Trigonal Sc4SeTe5 from first principles

This crystal was derived from Sb4SeTe5 (R-3m; itself made from Sb2Te3 by substitution) by replacing Sb by Sc.

Structure relaxed by rev-vdW-DF2 in the program VASP.

Computing times, on virtual CPUs of a shared server
Method | k-points | One run
rev-vdW-DF2 (VASP) | 9×9×9 | 3.2 min on 16 CPUs
One run is the wall time to compute the 10-atom cell from scratch, at fixed geometry with those k-points, plus any analysis of its bands, orbitals and charges, which differs between methods.

Spin-orbit coupling is left out of the properties listed below, though the crystal holds Te.

The crystal is trigonal (R-3m). Its primitive cell in fractional coordinates:
a, b, c = 4.038, 4.038, 20.092 Å; α, β, γ = 90°, 95.77°, 120°
Se 0 0 0
Sc 0.6107 0.3054 0.9161
Sc 0.3972 0.1986 0.5958
Sc 0.6028 0.8014 0.4042
Sc 0.3893 0.6946 0.0839
Te 0.7766 0.3883 0.1648
Te 0.2162 0.1081 0.3243
Te 0.7838 0.8919 0.6757
Te 0.2234 0.6117 0.8352
Te 0 0.5 0.5

Band gap (eV): rev-vdW-DF2 gives 0.08
Formation energy (eV/atom): rev-vdW-DF2 gives −1.276
Volume per atom (Å³): rev-vdW-DF2 gives 28.18